Relaxed structures: Be3ZnSTeSe2

Films of Be3ZnSTeSe2 with (010) faces were cut to different thicknesses. Each has the bulk's composition, and bare surfaces. Indices refer to the conventional cell of the ordered crystal (Cm). On the hexagonal axes of the simpler crystal in which Te and Se aren't told apart, (010) is of the type {11-20}. The in-plane lattice was held at the bulk's, and all atoms relaxed.

The (010) surface of Be3ZnSTeSe2 (Cm), 3.8 Å film, relaxed in PBE:
8
Lattice="5.3732 0 0 -0.0331 7.594 0 0 0 16.5948" pbc="T T F"
Se 1.737 5.983 6.331
Be 3.18 7.346 7.098
Te 3.517 1.869 8.297
Zn 2.621 4.422 8.297
S 4.362 6.224 8.297
Be 0.96 6.39 8.297
Be 3.18 7.346 9.497
Se 1.737 5.983 10.264

The (010) surface of Be3ZnSTeSe2 (Cm), 7.6 Å film, relaxed in PBE:
16
Lattice="5.3732 0 0 -0.0331 7.594 0 0 0 20.3892" pbc="T T F"
Se 1.008 6.127 6.734
Te 4.162 1.894 7.61
Zn 0.034 4.164 7.964
Be 2.301 6.519 8.312
Be 5.338 7.401 8.311
S 4.047 5.875 8.991
Be 2.903 2.028 9.696
Se 1.551 0.165 10.058
Se 1.535 3.962 10.332
Be 2.887 5.825 10.693
S 4.063 2.078 11.399
Be 2.317 2.722 12.077
Be 5.355 3.604 12.078
Zn 0.05 0.367 12.425
Te 4.146 5.691 12.779
Se 1.024 2.33 13.656

The (010) surface of Be3ZnSTeSe2 (Cm), 11.4 Å film, relaxed in PBE:
24
Lattice="5.3732 0 0 -0.0331 7.594 0 0 0 24.1837" pbc="T T F"
Se 1.005 6.339 6.638
Be 2.777 7.083 7.563
Te 3.953 1.701 7.976
Zn 0.326 4.361 8.048
Be 5.334 7.314 8.392
S 3.876 5.758 8.622
Se 1.41 7.592 10.14
Be 2.785 1.864 10.182
Se 1.361 3.688 10.207
Be 2.559 5.635 10.211
Zn 5.349 0.136 12.092
S 3.922 1.979 12.092
Be 5.339 3.576 12.092
Te 3.973 5.547 12.092
Be 2.785 1.864 14.001
Se 1.361 3.688 13.977
Be 2.559 5.635 13.972
Se 1.41 7.592 14.043
S 3.876 5.758 15.562
Be 5.334 7.314 15.792
Zn 0.326 4.361 16.136
Te 3.953 1.701 16.208
Be 2.777 7.083 16.621
Se 1.005 6.339 17.546

The (010) surface of Be3ZnSTeSe2 (Cm), 15.2 Å film, relaxed in PBE:
32
Lattice="5.3732 0 0 -0.0331 7.594 0 0 0 27.9781" pbc="T T F"
Se 1.011 6.373 6.658
Be 2.786 7.083 7.613
Te 3.939 1.695 7.939
Zn 0.358 4.43 8.062
Be 5.326 7.333 8.421
S 3.883 5.768 8.703
Be 2.791 1.862 10.133
Se 1.436 0.012 10.169
Se 1.366 3.708 10.182
Be 2.555 5.656 10.293
S 3.93 1.966 11.994
Be 5.343 3.612 12.029
Zn 5.368 0.112 12.134
Te 3.953 5.565 12.216
Be 2.664 1.854 13.769
Se 1.385 3.724 13.838
Se 1.369 7.521 14.14
Be 2.648 5.651 14.21
Te 3.97 1.767 15.762
Zn 5.351 3.909 15.845
Be 5.326 7.409 15.949
S 3.913 5.763 15.984
Be 2.572 1.859 17.685
Se 1.419 3.809 17.81
Be 2.774 5.659 17.845
Se 1.349 7.505 17.796
S 3.9 1.971 19.276
Be 5.342 3.536 19.557
Zn 0.374 0.633 19.916
Te 3.922 5.492 20.039
Be 2.802 3.286 20.365
Se 1.028 2.575 21.32
